Relaxed structures: CrRu3

Films of CrRu3 were cut with (001) or (100) faces. Each has the bulk's composition, and bare surfaces. Indices refer to the conventional cell of the ordered crystal (Pmmn). On the hexagonal axes of the simpler crystal in which Cr and Ru aren't told apart, (001) is of the type {10-10} and (100) is of the type {0001}. The in-plane lattice was held at the bulk's, and all atoms relaxed.

The (100) surface of CrRu3 (Pmmn), 8.4 Å film, relaxed in r2SCAN:
16
Lattice="5.352 0 0 0 4.6332 0 0 0 19.2884" pbc="T T F"
Ru 0 0.762 6.54
Ru 1.321 3.115 6.538
Ru 4.031 3.115 6.538
Cr 2.676 0.763 6.656
Cr 0 3.896 8.486
Ru 2.676 3.907 8.543
Ru 1.342 1.512 8.567
Ru 4.01 1.512 8.567
Ru 0 0.726 10.745
Ru 1.334 3.121 10.722
Ru 4.018 3.121 10.722
Cr 2.676 0.737 10.802
Cr 0 3.87 12.632
Ru 2.676 3.872 12.748
Ru 1.355 1.518 12.751
Ru 3.997 1.518 12.751

The (100) surface of CrRu3 (Pmmn), 8.4 Å film, relaxed in PBEsol:
16
Lattice="5.3252 0 0 0 4.6091 0 0 0 19.2884" pbc="T T F"
Ru 1.316 3.095 6.548
Ru 4.009 3.095 6.548
Ru 0 0.753 6.554
Cr 2.663 0.759 6.654
Cr 0 3.87 8.503
Ru 2.663 3.883 8.55
Ru 1.335 1.507 8.575
Ru 3.99 1.507 8.575
Ru 0 0.726 10.739
Ru 1.327 3.102 10.714
Ru 3.998 3.102 10.714
Cr 2.663 0.739 10.786
Cr 0 3.851 12.634
Ru 1.347 1.514 12.74
Ru 3.978 1.514 12.74
Ru 2.663 3.856 12.735

The (100) surface of CrRu3 (Pmmn), 8.4 Å film, relaxed in r2SCAN+rVV10:
16
Lattice="5.3369 0 0 0 4.6204 0 0 0 19.2884" pbc="T T F"
Ru 0 0.758 6.544
Ru 1.319 3.104 6.541
Ru 4.018 3.104 6.541
Cr 2.668 0.761 6.658
Cr 0 3.882 8.493
Ru 2.668 3.894 8.547
Ru 1.338 1.51 8.57
Ru 3.999 1.51 8.57
Ru 0 0.726 10.741
Ru 1.33 3.111 10.718
Ru 4.006 3.111 10.718
Cr 2.668 0.739 10.795
Cr 0 3.859 12.631
Ru 1.35 1.516 12.748
Ru 3.987 1.516 12.748
Ru 2.668 3.862 12.744
